Relaxed structures: Ru2PAs

Films of Ru2PAs with (010) faces were cut to different thicknesses. Each has the bulk's composition, and bare surfaces. Indices refer to the conventional cell of the ordered crystal (Pmc21). The in-plane lattice was held at the bulk's, and all atoms relaxed.

The (010) surface of Ru2PAs (Pmc21), 19.5 Å film, relaxed in PBE (VASP):
24
Lattice="5.674 0 0 0 3.2088 0 0 0 31.5182" pbc="T T F"
Ru 2.809 0 6.689
As 4.494 1.604 7.151
P 1.251 0 8.237
Ru 2.92 1.604 9.155
Ru 0.039 1.604 9.39
P 3.957 0 10.433
As 1.699 1.604 11.35
Ru 5.508 0 12.055
Ru 2.678 0 12.976
As 4.578 1.604 13.689
P 1.186 0 14.673
Ru 2.926 1.604 15.598
Ru 0.089 1.604 15.92
P 4.023 0 16.846
As 1.741 1.604 17.829
Ru 5.515 0 18.542
Ru 2.671 0 19.463
As 4.536 1.604 20.168
P 1.12 0 21.085
Ru 2.876 1.604 22.129
Ru 0.083 1.604 22.364
P 4.088 0 23.282
As 1.657 1.604 24.367
Ru 5.646 0 24.829
